Relaxed structures: TaPt5

Films of TaPt5 were cut with (010), (100) or (110) faces. Each has the bulk's composition, and bare surfaces. Indices refer to the conventional cell of the ordered crystal (C2/m). On the cubic axes of the simpler crystal in which Ta and Pt aren't told apart, (010) is of the type {100}, (100) is of the type {110} and (110) is of the type {311}. The in-plane lattice was held at the bulk's, and all atoms relaxed.

The (010) surface of TaPt5 (C2/m), 7.8 Å film, relaxed in r2SCAN:
24
Lattice="8.8994 0.0095 0 -1.695 5.3636 0 0 0 18.84" pbc="T T F"
Pt 4.45 0.005 6.547
Pt 7.168 0.86 6.53
Pt 0.971 1.83 6.549
Pt 6.234 3.543 6.549
Pt 0.036 4.513 6.53
Ta 3.602 2.687 6.694
Ta 0 0 8.309
Pt 5.315 1.802 8.444
Pt -0.847 2.682 8.418
Pt 1.89 3.571 8.444
Pt 2.72 0.929 8.477
Pt 4.484 4.444 8.477
Pt 4.45 0.005 10.422
Pt 7.187 0.894 10.396
Pt 0.882 1.758 10.363
Pt 6.322 3.616 10.363
Pt 0.018 4.479 10.396
Ta 3.602 2.687 10.531
Ta 0 0 12.146
Pt 2.631 0.857 12.291
Pt 5.333 1.836 12.31
Pt -0.847 2.682 12.293
Pt 1.871 3.537 12.31
Pt 4.573 4.516 12.291

The (010) surface of TaPt5 (C2/m), 7.8 Å film, relaxed in PBEsol:
24
Lattice="8.8367 -0.0001 0 -1.6888 5.3275 0 0 0 18.84" pbc="T T F"
Pt 7.107 0.853 6.536
Pt 0.041 4.475 6.536
Pt 4.418 0 6.557
Pt 0.952 1.811 6.559
Pt 6.195 3.516 6.559
Ta 3.574 2.664 6.677
Ta 0 0 8.323
Pt 5.28 1.786 8.447
Pt -0.844 2.664 8.426
Pt 1.868 3.541 8.447
Pt 2.698 0.917 8.474
Pt 4.45 4.41 8.474
Pt 4.418 0 10.414
Pt 7.131 0.877 10.393
Pt 0.876 1.747 10.366
Pt 6.271 3.581 10.366
Pt 0.017 4.45 10.393
Ta 3.574 2.664 10.517
Ta 0 0 12.163
Pt 2.622 0.853 12.281
Pt 5.304 1.811 12.304
Pt -0.844 2.664 12.283
Pt 1.844 3.516 12.304
Pt 4.526 4.475 12.281

The (100) surface of TaPt5 (C2/m), 12.6 Å film, relaxed in r2SCAN:
18
Lattice="5.6251 0 0 0 3.9 0 0 0 24.2072" pbc="T T F"
Pt 0.1 0 6.577
Pt 2.803 0 6.551
Ta 1.485 1.95 7.78
Pt 4.264 1.95 7.927
Pt 0.113 0 9.256
Pt 2.897 0 9.33
Pt 1.513 1.95 10.68
Pt 4.287 1.95 10.779
Pt 0.125 0 12.104
Ta 2.938 0 12.104
Pt 1.588 1.95 13.428
Pt 4.363 1.95 13.527
Pt 2.978 0 14.878
Pt 0.137 0 14.951
Pt 1.612 1.95 16.28
Ta 4.39 1.95 16.427
Pt 0.15 0 17.63
Pt 3.072 0 17.656

The (100) surface of TaPt5 (C2/m), 12.6 Å film, relaxed in PBEsol:
18
Lattice="5.5888 0 0 0 3.8933 0 0 0 24.2072" pbc="T T F"
Pt 0.104 0 6.615
Pt 2.807 0 6.592
Ta 1.48 1.947 7.812
Pt 4.252 1.947 7.954
Pt 0.118 0 9.281
Pt 2.885 0 9.346
Pt 1.507 1.947 10.691
Pt 4.269 1.947 10.779
Pt 0.124 0 12.104
Ta 2.919 0 12.104
Pt 1.569 1.947 13.428
Pt 4.331 1.947 13.516
Pt 0.13 0 14.926
Pt 2.952 0 14.861
Pt 1.585 1.947 16.253
Ta 4.358 1.947 16.395
Pt 0.145 0 17.592
Pt 3.031 0 17.615

The (110) surface of TaPt5 (C2/m), 14.1 Å film, relaxed in r2SCAN:
24
Lattice="5.6251 -0.0045 0 -1.4726 4.672 0 0 0 26.0087" pbc="T T F"
Pt -0.052 4.265 6.635
Pt 2.794 4.436 6.601
Pt 2.747 1.777 7.564
Ta 0.011 1.633 7.751
Pt 1.366 3.713 8.886
Pt 4.194 3.727 8.927
Pt 4.275 1.242 10.008
Pt 1.423 1.208 10.051
Ta -0.003 3.305 11.237
Pt 2.795 3.292 11.228
Pt 0.047 0.709 12.43
Pt 2.824 0.667 12.445
Pt 1.419 2.841 13.579
Pt 4.267 2.879 13.564
Ta 1.469 0.245 14.772
Pt 4.296 0.253 14.781
Pt 0.043 2.342 15.957
Pt 2.816 2.304 16.001
Pt -1.372 4.509 17.123
Pt 1.424 4.491 17.082
Ta 1.455 1.916 18.258
Pt 4.344 1.768 18.445
Pt 2.825 3.781 19.408
Pt 0.045 3.956 19.374

The (110) surface of TaPt5 (C2/m), 14.1 Å film, relaxed in PBEsol:
24
Lattice="5.5888 0.0001 0 -1.4593 4.6398 0 0 0 26.0087" pbc="T T F"
Pt 2.779 4.343 6.625
Pt -0.041 4.212 6.657
Pt 2.757 1.73 7.599
Ta 0.006 1.608 7.747
Pt 1.366 3.674 8.9
Pt 4.174 3.691 8.942
Pt 4.246 1.218 10.017
Pt 1.415 1.189 10.055
Ta 0 3.273 11.244
Pt 2.783 3.264 11.236
Pt 0.045 0.703 12.428
Pt 2.81 0.669 12.439
Pt 1.414 2.825 13.581
Pt 4.238 2.859 13.57
Ta 1.459 0.255 14.765
Pt 4.265 0.263 14.773
Pt 0.044 2.339 15.954
Pt 2.803 2.309 15.991
Pt -1.366 4.494 17.109
Pt 1.415 4.476 17.066
Ta 1.454 1.92 18.262
Pt 4.291 1.798 18.409
Pt 2.81 3.824 19.383
Pt 0.041 3.956 19.352
